Relaxed structures: Zn3S2Se

In Zn3S2Se, one Zn atom in 12 (site 2 of 3) was replaced by B or Al. All runs used one cell of 24 atoms, in which the atoms and the lattice relaxed.

Zn3S2Se (P21), relaxed in r2SCAN (our DFT code):
{"group": "P2_1", "cell": {"a": 3.87, "b": 6.353, "c": 10.238, "beta": 100.89}, "sites": [["S", "2a", 0.0562, 0.1259, 0.1124], ["S", "2a", 0.278, 0.6238, 0.5559], ["Se", "2a", 0.3885, 0.1267, 0.7769], ["Zn", "2a", 0.0519, 0.493, 0.1038], ["Zn", "2a", 0.2741, 0.9931, 0.5482], ["Zn", "2a", 0.3887, 0.5125, 0.7775]]}

Zn3S2Se (P21), relaxed in PBEsol (our DFT code):
{"group": "P2_1", "cell": {"a": 3.846, "b": 6.315, "c": 10.175, "beta": 100.89}, "sites": [["S", "2a", 0.0563, 0.126, 0.1124], ["S", "2a", 0.2779, 0.6236, 0.5558], ["Se", "2a", 0.3884, 0.1268, 0.7766], ["Zn", "2a", 0.0518, 0.4929, 0.1036], ["Zn", "2a", 0.274, 0.9928, 0.5479], ["Zn", "2a", 0.3887, 0.5129, 0.7775]]}

Zn3S2Se (P21), relaxed in SG4 (VASP):
{"group": "P2_1", "cell": {"a": 3.847, "b": 6.311, "c": 10.177, "beta": 100.89}, "sites": [["S", "2a", 0.0566, 0.1259, 0.1126], ["S", "2a", 0.2778, 0.6234, 0.5557], ["Se", "2a", 0.3883, 0.1269, 0.7766], ["Zn", "2a", 0.0517, 0.4929, 0.1033], ["Zn", "2a", 0.2739, 0.9925, 0.5477], ["Zn", "2a", 0.3884, 0.5134, 0.7774]]}

Zn3S2Se (P21), relaxed in r2SCAN+rVV10 (our DFT code):
{"group": "P2_1", "cell": {"a": 3.853, "b": 6.33, "c": 10.193, "beta": 100.89}, "sites": [["S", "2a", 0.0563, 0.126, 0.1124], ["S", "2a", 0.2779, 0.6239, 0.5559], ["Se", "2a", 0.3884, 0.1269, 0.7768], ["Zn", "2a", 0.0518, 0.4929, 0.1037], ["Zn", "2a", 0.2741, 0.9929, 0.5481], ["Zn", "2a", 0.3887, 0.5124, 0.7775]]}

Zn3S2Se (started in P21), relaxed in HSE06 (our DFT code):
{"group": "Cmc2_1", "cell": {"a": 3.897, "b": 20.25, "c": 6.387}, "sites": [["S", "4a", 0, 0.0562, 0.8743], ["S", "4a", 0, 0.2779, 0.3765], ["Se", "4a", 0, 0.3885, 0.8736], ["Zn", "4a", 0, 0.052, 0.5066], ["Zn", "4a", 0, 0.2742, 0.0066], ["Zn", "4a", 0, 0.3887, 0.4874]]}

B substituting for Zn (site 2 of 3) in Zn3S2Se (P21), 1 in 12, spin-polarized, relaxed in r2SCAN (our DFT code):
24
Lattice="-3.8944 0.0259 6.2645 -3.8777 -0.0091 -6.2543 -1.9211 -9.8655 -0.025" pbc="T T T"
S -3.863 -1.145 -3.979
Se -3.906 -7.694 -3.898
S -5.812 -4.371 -3.89
Zn -5.825 -2.144 -3.251
Zn -3.871 -5.396 -3.081
Zn -5.802 -8.938 -3.031
S -3.889 -5.513 -0.75
S -5.82 -9.012 -0.654
S -7.734 -5.431 -0.731
Se -5.632 -2.007 -0.746
Se -2.145 -2.03 -0.742
Zn -7.779 -7.7 -0.069
Zn -3.844 -7.752 -0.048
Zn -5.779 -4.371 0.046
Zn -1.948 -4.402 0.02
Zn -7.778 -1.078 -0.041
B -3.917 -0.975 0.045
S -3.895 -1.089 2.021
Se -3.83 -7.677 2.382
S -5.81 -4.364 2.382
Zn -5.809 -2.14 3.041
Zn -5.821 -8.841 3.075
Zn -3.867 -5.369 3.195
S -5.821 -8.746 5.401

B substituting for Zn (site 2 of 3) in Zn3S2Se (P21), 1 in 12, spin-polarized, relaxed in PBEsol (our DFT code):
24
Lattice="-3.8644 0.0198 6.2272 -3.8475 -0.004 -6.2168 -1.9073 -9.8164 -0.0162" pbc="T T T"
S -3.833 -1.135 -3.951
Se -3.881 -7.65 -3.872
S -5.766 -4.347 -3.861
Zn -5.783 -2.13 -3.232
Zn -3.84 -5.366 -3.056
Zn -5.759 -8.891 -2.998
S -3.86 -5.488 -0.74
S -7.673 -5.403 -0.719
Se -5.589 -1.998 -0.741
Se -2.135 -2.021 -0.732
S -5.774 -8.973 -0.641
Zn -7.716 -7.661 -0.069
Zn -3.82 -7.713 -0.043
Zn -1.935 -4.387 0.027
Zn -7.716 -1.056 -0.031
B -3.883 -0.976 0.04
Zn -5.733 -4.349 0.053
S -3.865 -1.091 2.005
Se -3.8 -7.637 2.375
S -5.765 -4.345 2.375
Zn -5.764 -2.133 3.026
Zn -5.779 -8.806 3.056
Zn -3.836 -5.342 3.184
S -5.778 -8.704 5.369

B substituting for Zn (site 2 of 3) in Zn3S2Se (P21), 1 in 12, spin-polarized, relaxed in r2SCAN+rVV10 (our DFT code):
24
Lattice="-3.8812 0.026 6.2455 -3.858 -0.0082 -6.2312 -1.9116 -9.8141 -0.0234" pbc="T T T"
S -3.842 -1.142 -3.962
Se -3.888 -7.653 -3.885
S -5.785 -4.347 -3.875
Zn -5.801 -2.129 -3.235
Zn -3.853 -5.366 -3.067
Zn -5.775 -8.891 -3.014
S -5.795 -8.959 -0.65
S -3.871 -5.483 -0.746
S -7.699 -5.4 -0.725
Se -5.613 -1.995 -0.744
Se -2.133 -2.019 -0.741
Zn -7.741 -7.659 -0.065
Zn -3.83 -7.713 -0.045
Zn -1.938 -4.379 0.021
Zn -7.747 -1.07 -0.032
B -3.902 -0.972 0.044
Zn -5.752 -4.346 0.05
S -3.88 -1.086 2.017
Se -3.815 -7.639 2.376
S -5.786 -4.343 2.376
Zn -5.777 -2.128 3.038
Zn -5.8 -8.798 3.071
Zn -3.851 -5.341 3.187
S -5.798 -8.697 5.386

Al substituting for Zn (site 2 of 3) in Zn3S2Se (P21), 1 in 12, relaxed in r2SCAN (our DFT code):
24
Lattice="-3.9476 0.0074 6.3215 -3.9471 -0.0034 -6.3212 -1.9686 -10.0185 -0.0085" pbc="T T T"
S -3.944 -1.131 -3.962
S -5.921 -4.469 -3.924
Zn -5.89 -2.228 -3.301
Zn -5.916 -8.98 -3.137
Zn -3.948 -5.484 -3.116
S -5.92 -8.922 -0.767
S -3.953 -5.567 -0.767
S -7.886 -5.537 -0.757
Se -5.905 -2.198 -0.791
Se -1.988 -2.203 -0.788
Zn -7.922 -7.78 -0.087
Zn -3.913 -7.801 -0.076
Al -3.945 -1.055 0.016
Zn -7.893 -1.003 0.038
Zn -5.906 -4.565 0.065
Zn -1.984 -4.574 0.051
S -3.946 -1.13 2.308
Se -7.903 -7.791 2.367
Se -3.93 -7.789 2.374
S -5.915 -4.466 2.407
Zn -5.948 -2.222 3.025
Zn -5.918 -8.934 3.168
Zn -3.942 -5.474 3.217
S -5.917 -8.864 5.5

Al substituting for Zn (site 2 of 3) in Zn3S2Se (P21), 1 in 12, relaxed in PBEsol (our DFT code):
24
Lattice="-3.9139 0.0031 6.2929 -3.9134 0.0012 -6.2926 -1.9514 -9.9843 -0.0014" pbc="T T T"
S -5.869 -4.454 -3.899
S -3.911 -1.123 -3.94
Zn -5.842 -2.222 -3.284
Zn -5.866 -8.949 -3.12
Zn -3.913 -5.467 -3.096
S -5.87 -8.871 -0.768
S -3.917 -5.546 -0.76
Se -5.865 -2.204 -0.79
Se -1.958 -2.212 -0.788
S -7.82 -5.519 -0.749
Zn -3.88 -7.767 -0.075
Zn -7.856 -7.749 -0.086
Zn -7.826 -0.991 0.045
Al -3.909 -1.041 0.017
Zn -1.966 -4.558 0.062
Zn -5.856 -4.548 0.073
S -3.912 -1.127 2.313
Se -7.835 -7.763 2.357
Se -3.898 -7.76 2.364
S -5.865 -4.455 2.401
Zn -5.895 -2.222 3.012
Zn -5.867 -8.912 3.156
Zn -3.908 -5.46 3.209
S -5.868 -8.839 5.478

Al substituting for Zn (site 2 of 3) in Zn3S2Se (P21), 1 in 12, relaxed in SG4 (VASP):
24
Lattice="-3.9245 0.0043 6.2741 -3.9247 0.0002 -6.2742 -1.9566 -9.9604 -0.0033" pbc="T T T"
S -5.888 -4.447 -3.885
S -3.92 -1.126 -3.927
Zn -5.859 -2.213 -3.285
Zn -5.882 -8.932 -3.106
Zn -3.925 -5.45 -3.087
S -5.887 -8.851 -0.757
S -3.93 -5.53 -0.755
Se -5.88 -2.193 -0.79
Se -1.964 -2.2 -0.786
S -7.842 -5.498 -0.742
Zn -3.889 -7.755 -0.08
Zn -7.88 -7.732 -0.092
Zn -7.846 -0.988 0.044
Al -3.919 -1.043 0.014
Zn -5.87 -4.534 0.071
Zn -1.975 -4.546 0.061
Se -7.859 -7.746 2.35
S -3.923 -1.128 2.302
Se -3.905 -7.745 2.358
S -5.88 -4.449 2.396
Zn -5.911 -2.215 2.994
Zn -5.884 -8.889 3.138
Zn -3.919 -5.445 3.202
S -5.883 -8.813 5.458

Al substituting for Zn (site 2 of 3) in Zn3S2Se (P21), 1 in 12, relaxed in r2SCAN+rVV10 (our DFT code):
24
Lattice="-3.9393 0.0092 6.2892 -3.9384 -0.0033 -6.2886 -1.9619 -9.9509 -0.0098" pbc="T T T"
S -5.908 -4.442 -3.906
S -3.936 -1.127 -3.939
Zn -5.879 -2.211 -3.285
Zn -5.901 -8.916 -3.118
Zn -3.938 -5.442 -3.104
S -5.906 -8.854 -0.759
S -7.868 -5.492 -0.755
S -3.944 -5.525 -0.766
Se -5.895 -2.181 -0.79
Se -1.978 -2.189 -0.787
Zn -7.903 -7.726 -0.088
Zn -3.903 -7.75 -0.074
Zn -1.98 -4.544 0.047
Al -3.932 -1.053 0.015
Zn -7.876 -0.998 0.039
Zn -5.89 -4.532 0.061
S -3.937 -1.129 2.3
Se -7.883 -7.738 2.355
Se -3.921 -7.738 2.364
S -5.901 -4.437 2.392
Zn -5.935 -2.203 3.009
Zn -5.904 -8.875 3.153
Zn -3.932 -5.433 3.197
S -5.903 -8.798 5.475

Al substituting for Zn (site 2 of 3) in Zn3S2Se (P21), 1 in 12, relaxed in HSE06 (our DFT code):
24
Lattice="-3.9355 0.0036 6.4177 -3.9369 -0.0052 -6.4185 -1.9701 -10.1709 -0.0072" pbc="T T T"
S -5.905 -4.532 -3.994
S -3.937 -1.145 -4.03
Zn -5.88 -2.281 -3.34
Zn -5.908 -9.127 -3.181
Zn -3.942 -5.586 -3.162
S -5.908 -9.085 -0.784
S -3.942 -5.659 -0.786
S -7.867 -5.637 -0.782
Se -5.881 -2.241 -0.806
Se -1.993 -2.238 -0.808
Zn -7.902 -7.892 -0.069
Zn -3.909 -7.906 -0.067
Al -3.939 -1.063 0.026
Zn -7.872 -1.009 0.044
Zn -5.894 -4.628 0.069
Zn -1.979 -4.631 0.06
S -3.936 -1.137 2.33
Se -7.887 -7.909 2.405
Se -3.926 -7.901 2.408
S -5.906 -4.53 2.432
Zn -5.929 -2.276 3.078
Zn -5.905 -9.076 3.224
Zn -3.933 -5.57 3.265
S -5.902 -9.01 5.583
